Crystal record: Mg6HgTe7 (R3m)

This crystal was modelled from Cd6HgTe7 (R3m; itself made from CdTe by substitution) by replacing Cd by Mg.

Structure relaxed by PBE in the program VASP. Also run on that structure: r2SCAN+D3(BJ) (VASP). Relaxed separately: the machine-learned potential PET-OMAD-S.

Computing times, on virtual CPUs of a shared server
Method | k-points | One run
PBE (VASP) | 7×7×7 | 4.5 min on 2 CPUs
r2SCAN+D3(BJ) (VASP) | 7×7×7 | 26 min on 12 CPUs
PET-OMAD-S | n/a | under 1 s on 1 CPU
One run is the wall time to compute the 14-atom cell from scratch, at fixed geometry with those k-points, plus any analysis of its bands, orbitals and charges, which differs between methods.

Spin-orbit coupling is left out of the properties listed below, though the crystal holds Hg and Te.

Property | PBE | PET-OMAD-S | r2SCAN+D3(BJ)
Band gap (eV) | 0.81 | n/a | 1.13
Formation energy (eV/atom) | −0.771 | −0.724 | n/a
Volume per atom (Å³) | 34.80 | 33.52 | n/a
Bulk modulus (GPa) | n/a | 40 | n/a
Harmonic-mean electron mass (m_e) | 0.119 | n/a | 0.152
Harmonic-mean hole mass (m_e) | 0.25 | n/a | 0.29

In PBE the gap is direct; the valence edge is mainly Te p; the conduction edge is mainly Hg s, Te s and Te p.

At 0 K, PET-OMAD-S finds no imaginary vibration in a supercell of 56 atoms.

The crystal is trigonal, R3m (No. 160, hexagonal axes), with a = 4.622 Å, c = 78.986 Å. Its sites are Mg 3a (0, 0, 0.7147), 3a (0, 0, 0.4288), 3a (0, 0, 0.1429), 3a (0, 0, 0.8570), 3a (0, 0, 0.5710), 3a (0, 0, 0.2850); Te 3a (0, 0, 0.0367), 3a (0, 0, 0.7505), 3a (0, 0, 0.4645), 3a (0, 0, 0.1786), 3a (0, 0, 0.8927), 3a (0, 0, 0.6067), 3a (0, 0, 0.3207); Hg 3a (0, 0, 0.0003). Mg has 4 Te at 2.82 to 2.83 Å; Hg has 4 Te at 2.86 to 2.87 Å.